Relaxed structures from a DFT study of Ge (Fd-3m) with In on 1.85% of the Ge sites (8.1×10²⁰ cm⁻³); periodic array of neutral dopants, at the undoped r2SCAN lattice

They can include metastable forms, forms that only their symmetry keeps from distorting, and reference structures, such as a clean host or a free molecule. Many lattices were held, and may come from another functional.

A doped cell (Ge53In), relaxed in r2SCAN on the undoped crystal's lattice:
{"group": "F-43m", "cell": {"a": 17.029}, "sites": [["Ge", "4a", 0, 0, 0], ["Ge", "16e", 0.0832, 0.0832, 0.5832], ["Ge", "16e", 0.0834, 0.0834, 0.9166], ["Ge", "16e", 0.1636, 0.1636, 0.3364], ["Ge", "16e", 0.1666, 0.1666, 0.6666], ["Ge", "24f", 0, 0, 0.3329], ["Ge", "24g", 0.0831, 0.25, 0.75], ["Ge", "48h", 0.0004, 0.1667, 0.1667], ["Ge", "48h", 0.0828, 0.0828, 0.2508], ["In", "4c", 0.25, 0.25, 0.25]]}
